Magnetic moments of Gd2PdGa10 (I4/mmm)

The starting structure is that of Ce2NiGa10 (I4/mmm), with Ce replaced by Gd, and Ni replaced by Pd.

VASP relaxed the atoms and the lattice in PBE+U, with PBE PAW potentials (Ga_d, Pd, Gd), a 520 eV cutoff, Gaussian smearing of 0.1 eV, U = 6 eV on Gd f and 6×6×1 k-points along the computed cell's own vectors. The spins are collinear and spin–orbit coupling is left out, so no moment has an orbital part. An atom's moment is the part within a sphere round it, so the atoms' moments needn't add up to the cell's. In a test, a search of spin orders like the one below ended with antiparallel spins for three in four known antiferromagnets, and with parallel ones for seven in eight ferromagnets.

Computing times, on virtual CPUs of a shared Intel Xeon server
Method | k-points | Work | Runs | Total CPU time
PBE+U (VASP) | 6×6×1 | 1 cell of 26 atoms, relaxed | 10 | 34 h
A total includes any relaxation, mostly from another method's geometry, and further runs for band edges, spin states, other properties or references, whose cells and meshes can differ.

The PBE+U formation energy is against the pure elements, each relaxed by the same method, and has no fitted corrections. In a test on known compounds, such values lay typically 0.05 eV per atom from measured enthalpies, and over 0.18 in one case of ten. It doesn't show whether the crystal is stable against other compounds.

The crystal is tetragonal (I4/mmm). Its 26-atom cell in JSON:
{"lattice_angstrom": [[0.0, -4.3986, 0.0], [-4.3986, 0.0, 0.0], [0.0, 0.0, -26.3762]], "species": ["Ga", "Ga", "Ga", "Ga", "Ga", "Ga", "Ga", "Ga", "Ga", "Ga", "Ga", "Ga", "Ga", "Ga", "Ga", "Ga", "Ga", "Ga", "Ga", "Ga", "Pd", "Pd", "Gd", "Gd", "Gd", "Gd"], "fractional": [[0.0, 0.0, 0.1969], [0.5, 0.0, 0.25], [0.0, 0.5, 0.25], [0.5, 0.0, 0.0515], [0.0, 0.5, 0.0515], [0.0, 0.5, 0.4485], [0.5, 0.0, 0.4485], [0.5, 0.5, 0.395], [0.0, 0.0, 0.105], [0.5, 0.5, 0.3031], [0.5, 0.5, 0.6969], [0.0, 0.5, 0.75], [0.5, 0.0, 0.75], [0.0, 0.5, 0.5515], [0.5, 0.0, 0.5515], [0.5, 0.0, 0.9485], [0.0, 0.5, 0.9485], [0.0, 0.0, 0.895], [0.5, 0.5, 0.605], [0.0, 0.0, 0.8031], [0.5, 0.5, 0.0], [0.0, 0.0, 0.5], [0.0, 0.0, 0.3582], [0.5, 0.5, 0.1418], [0.5, 0.5, 0.8582], [0.0, 0.0, 0.6418]]}

Spin moments in μB, in the same order of atoms:
PBE+U: −0.01 −0.01 −0.01 −0.01 −0.01 −0.01 −0.01 −0.02 −0.02 −0.01 0.01 0.01 0.01 0.01 0.01 0.01 0.01 0.02 0.02 0.01 0.00 0.00 6.94 6.94 −6.94 −6.94

Property | Method and value
Net spin moment of the 26-atom cell | PBE+U gives 0.00 μB
Formation energy | PBE+U gives −0.405 eV/atom
Volume | PBE+U gives 19.63 Å³ per atom

In PBE+U the state given has antiparallel spins that cancel, and no gap or one of under 0.1 eV. Its spins started with sizes of 7 μB on Gd. The cell was doubled to hold this order. The crystal was first relaxed from a start with parallel spins, and two other patterns of signs were then tried at that geometry. The lower lay 8 meV per atom of Gd below the first state, so it was relaxed in its turn and is the one given. The first had parallel spins, with a net moment of 28.43 μB for this cell. So small a difference leaves the true order open. The relaxation kept the symmetry of the atoms and their starting spins. Any distortions of under 0.02 Å were then averaged out.